Relaxed structures: HfZr2B6

In HfZr2B6, every Zr atom was replaced by Sc, Ti or V. Each began in the structure of HfZr2B6, and the atoms and the lattice relaxed within its symmetry.

HfZr2B6 (P6/mmm), relaxed in optB86b-vdW (VASP):
{"group": "P6/mmm", "cell": {"a": 5.465, "c": 3.521}, "sites": [["B", "6k", 0, 0.3321, 0.5], ["Hf", "1a", 0, 0, 0], ["Zr", "2c", "1/3", "2/3", 0]]}

HfZr2B6 (P6/mmm), relaxed in OFR2 (VASP):
{"group": "P6/mmm", "cell": {"a": 5.464, "c": 3.516}, "sites": [["B", "6k", 0, 0.332, 0.5], ["Hf", "1a", 0, 0, 0], ["Zr", "2c", "1/3", "2/3", 0]]}

HfZr2B6 (P6/mmm), relaxed in MS2 (GPAW):
{"group": "P6/mmm", "cell": {"a": 5.431, "c": 3.53}, "sites": [["B", "6k", 0, 0.3322, 0.5], ["Hf", "1a", 0, 0, 0], ["Zr", "2c", "1/3", "2/3", 0]]}

HfZr2B6 (P6/mmm), relaxed in HSE12 (our DFT code):
{"group": "P6/mmm", "cell": {"a": 5.455, "c": 3.506}, "sites": [["B", "6k", 0, 0.3325, 0.5], ["Hf", "1a", 0, 0, 0], ["Zr", "2c", "1/3", "2/3", 0]]}

HfZr2B6 (P6/mmm), relaxed in LDA (SIESTA):
{"group": "P6/mmm", "cell": {"a": 5.42, "c": 3.456}, "sites": [["B", "6k", 0, 0.332, 0.5], ["Hf", "1a", 0, 0, 0], ["Zr", "2c", "1/3", "2/3", 0]]}

HfSc2B6 (P6/mmm), relaxed in optB86b-vdW (VASP):
{"group": "P6/mmm", "cell": {"a": 5.439, "c": 3.486}, "sites": [["B", "6k", 0, 0.3328, 0.5], ["Hf", "1a", 0, 0, 0], ["Sc", "2c", "1/3", "2/3", 0]]}

HfSc2B6 (P6/mmm), relaxed in OFR2 (VASP):
{"group": "P6/mmm", "cell": {"a": 5.445, "c": 3.485}, "sites": [["B", "6k", 0, 0.3325, 0.5], ["Hf", "1a", 0, 0, 0], ["Sc", "2c", "1/3", "2/3", 0]]}

HfSc2B6 (P6/mmm), relaxed in MS2 (GPAW):
{"group": "P6/mmm", "cell": {"a": 5.414, "c": 3.501}, "sites": [["B", "6k", 0, 0.3324, 0.5], ["Hf", "1a", 0, 0, 0], ["Sc", "2c", "1/3", "2/3", 0]]}

HfSc2B6 (P6/mmm), relaxed in HSE06 (our DFT code):
{"group": "P6/mmm", "cell": {"a": 5.437, "c": 3.485}, "sites": [["B", "6k", 0, 0.3327, 0.5], ["Hf", "1a", 0, 0, 0], ["Sc", "2c", "1/3", "2/3", 0]]}

HfSc2B6 (P6/mmm), relaxed in HSE12 (our DFT code):
{"group": "P6/mmm", "cell": {"a": 5.434, "c": 3.482}, "sites": [["B", "6k", 0, 0.3327, 0.5], ["Hf", "1a", 0, 0, 0], ["Sc", "2c", "1/3", "2/3", 0]]}

HfTi2B6 (P6/mmm), relaxed in r2SCAN (our DFT code):
{"group": "P6/mmm", "cell": {"a": 5.307, "c": 3.327}, "sites": [["B", "6k", 0, 0.3371, 0.5], ["Hf", "1a", 0, 0, 0], ["Ti", "2c", "1/3", "2/3", 0]]}

HfTi2B6 (P6/mmm), relaxed in PBEsol (our DFT code):
{"group": "P6/mmm", "cell": {"a": 5.293, "c": 3.291}, "sites": [["B", "6k", 0, 0.3371, 0.5], ["Hf", "1a", 0, 0, 0], ["Ti", "2c", "1/3", "2/3", 0]]}

HfTi2B6 (P6/mmm), relaxed in optB86b-vdW (VASP):
{"group": "P6/mmm", "cell": {"a": 5.31, "c": 3.325}, "sites": [["B", "6k", 0, 0.3372, 0.5], ["Hf", "1a", 0, 0, 0], ["Ti", "2c", "1/3", "2/3", 0]]}

HfTi2B6 (P6/mmm), relaxed in OFR2 (VASP):
{"group": "P6/mmm", "cell": {"a": 5.31, "c": 3.319}, "sites": [["B", "6k", 0, 0.3371, 0.5], ["Hf", "1a", 0, 0, 0], ["Ti", "2c", "1/3", "2/3", 0]]}

HfTi2B6 (P6/mmm), relaxed in MS2 (GPAW):
{"group": "P6/mmm", "cell": {"a": 5.279, "c": 3.339}, "sites": [["B", "6k", 0, 0.3368, 0.5], ["Hf", "1a", 0, 0, 0], ["Ti", "2c", "1/3", "2/3", 0]]}

HfTi2B6 (P6/mmm), relaxed in HSE06 (our DFT code):
{"group": "P6/mmm", "cell": {"a": 5.294, "c": 3.311}, "sites": [["B", "6k", 0, 0.3373, 0.5], ["Hf", "1a", 0, 0, 0], ["Ti", "2c", "1/3", "2/3", 0]]}

HfTi2B6 (P6/mmm), relaxed in HSE12 (our DFT code):
{"group": "P6/mmm", "cell": {"a": 5.288, "c": 3.306}, "sites": [["B", "6k", 0, 0.3374, 0.5], ["Hf", "1a", 0, 0, 0], ["Ti", "2c", "1/3", "2/3", 0]]}

HfV2B6 (P6/mmm), relaxed in optB86b-vdW (VASP):
{"group": "P6/mmm", "cell": {"a": 5.272, "c": 3.204}, "sites": [["B", "6k", 0, 0.339, 0.5], ["Hf", "1a", 0, 0, 0], ["V", "2c", "1/3", "2/3", 0]]}

HfV2B6 (P6/mmm), relaxed in OFR2 (VASP):
{"group": "P6/mmm", "cell": {"a": 5.27, "c": 3.192}, "sites": [["B", "6k", 0, 0.3389, 0.5], ["Hf", "1a", 0, 0, 0], ["V", "2c", "1/3", "2/3", 0]]}

HfV2B6 (P6/mmm), relaxed in MS2 (GPAW):
{"group": "P6/mmm", "cell": {"a": 5.24, "c": 3.224}, "sites": [["B", "6k", 0, 0.3386, 0.5], ["Hf", "1a", 0, 0, 0], ["V", "2c", "1/3", "2/3", 0]]}

HfV2B6 (P6/mmm), relaxed in HSE06 (our DFT code):
{"group": "P6/mmm", "cell": {"a": 5.254, "c": 3.172}, "sites": [["B", "6k", 0, 0.3394, 0.5], ["Hf", "1a", 0, 0, 0], ["V", "2c", "1/3", "2/3", 0]]}

HfV2B6 (P6/mmm), relaxed in HSE12 (our DFT code):
{"group": "P6/mmm", "cell": {"a": 5.248, "c": 3.162}, "sites": [["B", "6k", 0, 0.3396, 0.5], ["Hf", "1a", 0, 0, 0], ["V", "2c", "1/3", "2/3", 0]]}

HfV2B6 (P6/mmm), relaxed in LDA (SIESTA):
{"group": "P6/mmm", "cell": {"a": 5.23, "c": 3.152}, "sites": [["B", "6k", 0, 0.3382, 0.5], ["Hf", "1a", 0, 0, 0], ["V", "2c", "1/3", "2/3", 0]]}

HfTi2B6 (P6/mmm), held on the lattice of HfZr2B6, relaxed in r2SCAN (our DFT code):
{"group": "P6/mmm", "cell": {"a": 5.467, "c": 3.53}, "sites": [["B", "6k", 0, 0.3366, 0.5], ["Hf", "1a", 0, 0, 0], ["Ti", "2c", "1/3", "2/3", 0]]}

HfTi2B6 (P6/mmm), held on the lattice of HfZr2B6, relaxed in PBEsol (our DFT code):
{"group": "P6/mmm", "cell": {"a": 5.448, "c": 3.489}, "sites": [["B", "6k", 0, 0.3365, 0.5], ["Hf", "1a", 0, 0, 0], ["Ti", "2c", "1/3", "2/3", 0]]}

HfTi2B6 (P6/mmm), held on the lattice of HfZr2B6, relaxed in optB86b-vdW (VASP):
{"group": "P6/mmm", "cell": {"a": 5.465, "c": 3.521}, "sites": [["B", "6k", 0, 0.3366, 0.5], ["Hf", "1a", 0, 0, 0], ["Ti", "2c", "1/3", "2/3", 0]]}

HfTi2B6 (P6/mmm), held on the lattice of HfZr2B6, relaxed in OFR2 (VASP):
{"group": "P6/mmm", "cell": {"a": 5.464, "c": 3.516}, "sites": [["B", "6k", 0, 0.3365, 0.5], ["Hf", "1a", 0, 0, 0], ["Ti", "2c", "1/3", "2/3", 0]]}

HfTi2B6 (P6/mmm), held on the lattice of HfZr2B6, relaxed in MS2 (GPAW):
{"group": "P6/mmm", "cell": {"a": 5.431, "c": 3.53}, "sites": [["B", "6k", 0, 0.3363, 0.5], ["Hf", "1a", 0, 0, 0], ["Ti", "2c", "1/3", "2/3", 0]]}

HfTi2B6 (P6/mmm), held on the lattice of HfZr2B6, relaxed in HSE06 (our DFT code):
{"group": "P6/mmm", "cell": {"a": 5.458, "c": 3.51}, "sites": [["B", "6k", 0, 0.3368, 0.5], ["Hf", "1a", 0, 0, 0], ["Ti", "2c", "1/3", "2/3", 0]]}

HfTi2B6 (P6/mmm), held on the lattice of HfZr2B6, relaxed in HSE12 (our DFT code):
{"group": "P6/mmm", "cell": {"a": 5.454, "c": 3.507}, "sites": [["B", "6k", 0, 0.3369, 0.5], ["Hf", "1a", 0, 0, 0], ["Ti", "2c", "1/3", "2/3", 0]]}
